Relaxed structures: RuCoSi4

Hydrostatic pressure was applied to RuCoSi4. The atoms and the lattice relaxed at each pressure.

RuCoSi4 (R-3m), at 2.5 GPa, relaxed in PBEsol (VASP):
{"group": "R-3m", "cell": {"a": 3.722, "c": 20.155}, "sites": [["Co", "3a", 0, 0, 0], ["Ru", "3b", 0, 0, 0.5], ["Si", "6c", 0, 0, 0.1112], ["Si", "6c", 0, 0, 0.3747]]}

RuCoSi4 (R-3m), at 7.5 GPa, relaxed in PBEsol (VASP):
{"group": "R-3m", "cell": {"a": 3.689, "c": 20.032}, "sites": [["Co", "3a", 0, 0, 0], ["Ru", "3b", 0, 0, 0.5], ["Si", "6c", 0, 0, 0.111], ["Si", "6c", 0, 0, 0.3747]]}
